Relaxed structures: Zn

Hydrostatic pressure was applied to Zn. The atoms and the lattice relaxed at each pressure.

Zn (P63/mmc), relaxed in LDA (SIESTA):
{"group": "P6_3/mmc", "cell": {"a": 2.559, "c": 4.571}, "sites": [["Zn", "2c", "1/3", "2/3", 0.25]]}

Zn (P63/mmc), at 5 GPa, relaxed in PBEsol (our DFT code):
{"group": "P6_3/mmc", "cell": {"a": 2.576, "c": 4.683}, "sites": [["Zn", "2c", "1/3", "2/3", 0.25]]}

Zn (P63/mmc), at 5 GPa, relaxed in BLYP (VASP):
{"group": "P6_3/mmc", "cell": {"a": 2.659, "c": 5.033}, "sites": [["Zn", "2c", "1/3", "2/3", 0.25]]}

Zn (P63/mmc), at 5 GPa, relaxed in r2SCAN (our DFT code):
{"group": "P6_3/mmc", "cell": {"a": 2.585, "c": 4.715}, "sites": [["Zn", "2c", "1/3", "2/3", 0.25]]}

Zn (P63/mmc), at 5 GPa, relaxed in LDA (SIESTA):
{"group": "P6_3/mmc", "cell": {"a": 2.54, "c": 4.489}, "sites": [["Zn", "2c", "1/3", "2/3", 0.25]]}

Zn (P63/mmc), at 10 GPa, relaxed in PBEsol (our DFT code):
{"group": "P6_3/mmc", "cell": {"a": 2.638, "c": 4.235}, "sites": [["Zn", "2c", "1/3", "2/3", 0.25]]}

Zn (P63/mmc), at 10 GPa, relaxed in r2SCAN (our DFT code):
{"group": "P6_3/mmc", "cell": {"a": 2.65, "c": 4.245}, "sites": [["Zn", "2c", "1/3", "2/3", 0.25]]}

Zn (P63/mmc), at 10 GPa, relaxed in LDA (SIESTA):
{"group": "P6_3/mmc", "cell": {"a": 2.572, "c": 4.204}, "sites": [["Zn", "2c", "1/3", "2/3", 0.25]]}

Zn (P63/mmc), at 15 GPa, relaxed in PBEsol (our DFT code):
{"group": "P6_3/mmc", "cell": {"a": 2.53, "c": 4.504}, "sites": [["Zn", "2c", "1/3", "2/3", 0.25]]}

Zn (P63/mmc), at 15 GPa, relaxed in BLYP (VASP):
{"group": "P6_3/mmc", "cell": {"a": 2.592, "c": 4.76}, "sites": [["Zn", "2c", "1/3", "2/3", 0.25]]}

Zn (P63/mmc), at 15 GPa, relaxed in r2SCAN (our DFT code):
{"group": "P6_3/mmc", "cell": {"a": 2.54, "c": 4.522}, "sites": [["Zn", "2c", "1/3", "2/3", 0.25]]}

Zn (P63/mmc), at 15 GPa, relaxed in LDA (SIESTA):
{"group": "P6_3/mmc", "cell": {"a": 2.508, "c": 4.352}, "sites": [["Zn", "2c", "1/3", "2/3", 0.25]]}

Zn (P63/mmc), at 20 GPa, relaxed in PBEsol (our DFT code):
{"group": "P6_3/mmc", "cell": {"a": 2.585, "c": 4.151}, "sites": [["Zn", "2c", "1/3", "2/3", 0.25]]}

Zn (P63/mmc), at 20 GPa, relaxed in BLYP (VASP):
{"group": "P6_3/mmc", "cell": {"a": 2.665, "c": 4.291}, "sites": [["Zn", "2c", "1/3", "2/3", 0.25]]}

Zn (P63/mmc), at 20 GPa, relaxed in r2SCAN (our DFT code):
{"group": "P6_3/mmc", "cell": {"a": 2.595, "c": 4.162}, "sites": [["Zn", "2c", "1/3", "2/3", 0.25]]}

Zn (P63/mmc), at 20 GPa, relaxed in LDA (SIESTA):
{"group": "P6_3/mmc", "cell": {"a": 2.534, "c": 4.124}, "sites": [["Zn", "2c", "1/3", "2/3", 0.25]]}
